Cu2SeS3 (Pm)

Cu2SeS3 was modelled from CuS2 (Pnnm) by replacing 25% of the S by Se in an ordered pattern.

How was it computed?
We optimised the atoms and lattice with plane-wave PBE in VASP, keeping the symmetry. For comparison we relaxed it with the machine-learned potential PET-OMAD-S.

Computing times, on virtual CPUs of a shared server
Method | k-points | One run
PBE (VASP) | 8×7×10 | 4.9 min on 2 CPUs
PET-OMAD-S | n/a | under 1 s on 1 CPU
One run is the wall time to compute the 6-atom cell from scratch, at fixed geometry with those k-points, plus any analysis of its bands, orbitals and charges, which differs between methods.

The density of states is a broadened average over interpolated bands, and can be 20% or more from the value at the Fermi level itself. The formation energy's elemental references include the S8 molecule.

What does the calculation predict?
Method | Formation energy (eV/atom) | Volume per atom (Å³) | Bulk modulus (GPa) | Density of states within 0.4 eV of E_F (states/eV per atom)
PBE | −0.087 | 17.58 | n/a | 0.45
PET-OMAD-S | −0.161 | 16.55 | 87 | n/a

It has no band gap in PBE, and the states at the Fermi level are mainly Cu d and S p.

What is known of its stability?
At 0 K, PET-OMAD-S finds no imaginary vibration in a supercell of 48 atoms. Its PBE energy of mixing from CuS2 and CuSe2 in the Pnnm structure is +14 meV/atom.

Where are the atoms?
data_Cu2SeS3
_symmetry_space_group_name_H-M 'Pm'
_symmetry_Int_Tables_number 6
_cell_length_a 4.803
_cell_length_b 3.667
_cell_length_c 5.99
_cell_angle_alpha 90
_cell_angle_beta 90.17
_cell_angle_gamma 90
loop_
_atom_site_label
_atom_site_fract_x
_atom_site_fract_y
_atom_site_fract_z
Se1 0.6813 0.5 0.8883
S1 0.8265 0 0.3976
S2 0.1702 0 0.5997
S3 0.317 0.5 0.1104
Cu1 0.4901 0.5 0.4893
Cu2 0.0151 0 0.0147